Relaxed structures: CsMn2P2

In CsMn2P2, every Mn atom was replaced by Ti, V, Zr or Hf. Each began in the structure of CsMn2P2, and the atoms and the lattice relaxed within its symmetry.

CsTi2P2 (I4/mmm), relaxed in PBE (VASP) (doubtful):
{"group": "I4/mmm", "cell": {"a": 4.246, "c": 14.855}, "sites": [["Cs", "2a", 0, 0, 0], ["P", "4e", 0, 0, 0.3324], ["Ti", "4d", 0, 0.5, 0.25]]}

CsV2P2 (I4/mmm), relaxed in PBE (VASP):
{"group": "I4/mmm", "cell": {"a": 3.939, "c": 15.08}, "sites": [["Cs", "2a", 0, 0, 0], ["P", "4e", 0, 0, 0.3374], ["V", "4d", 0, 0.5, 0.25]]}

CsV2P2 (I4/mmm), held on the lattice of CsMn2P2, relaxed in PBE (VASP):
{"group": "I4/mmm", "cell": {"a": 3.816, "c": 14.799}, "sites": [["Cs", "2a", 0, 0, 0], ["P", "4e", 0, 0, 0.3434], ["V", "4d", 0, 0.5, 0.25]]}
